Computed properties of Pt7In (Fm-3m)

The starting structure is a calculated one from the Alexandria database (agm003264677).

Structure relaxed by r2SCAN in our DFT code. Relaxed separately: the hybrid HSE06 (our DFT code) and PBEsol (our DFT code).

Computing times, on virtual CPUs of a shared AMD EPYC server
Method | k-points | One run
r2SCAN (our DFT code) | 8×8×8 | 35 s on 1 CPU
PBEsol (our DFT code) | 8×8×8 | 21 s on 1 CPU
LAK (VASP) | 8×8×8 | not given
HSE06 (our DFT code) | 7×7×7 | 33 s on 8 CPUs
One run is the wall time to compute the 8-atom cell from scratch, at fixed geometry with those k-points, plus any analysis of its bands, orbitals and charges, which differs between methods.

The resistivity is only the part that phonons cause in a perfect, ordered crystal, by the Boltzmann equation with harmonic phonons and no thermal expansion. In tests, half of 74 compounds measured 1.1 to 2 times r2SCAN's value, or 1.2 to 2.1 times PBEsol's, in part from their defects. A quarter measured more, carbides often several times as much, and a few about a third less than was computed. Spin-orbit coupling is left out, and can matter with Pt: in tests with Ta, W, Re, Ir and Pt, leaving it out put the resistivity 4 to 36% low. HSE06 tends to make a metal's bands too wide and its moments too large, so a GGA is often nearer to measurement.

The crystal is cubic (Fm-3m). Its primitive cell in extended XYZ format, in Å:
8
Lattice="0 3.976 3.976 3.976 0 3.976 3.976 3.976 0" pbc="T T T"
In 3.976 3.976 3.976
Pt 0 0 0
Pt 0 1.988 1.988
Pt 1.988 3.976 1.988
Pt 3.976 1.988 1.988
Pt 1.988 0 1.988
Pt 1.988 1.988 3.976
Pt 1.988 1.988 0

Method | Formation energy (eV/atom) | Volume per atom (Å³) | Resistivity from phonons at 300 K (mean over directions), in μΩ cm | Bulk modulus (GPa)
r2SCAN | −0.217 | 15.71 | 15.7 | n/a
HSE06 | −0.260 | 15.60 | n/a | 246
PBEsol | −0.185 | 15.46 | 13.6 | 258

It has no band gap in r2SCAN, and the states at the Fermi level are mainly Pt d. It has none in HSE06 either.

At 0 K, r2SCAN finds no imaginary vibration in a supercell of 64 atoms.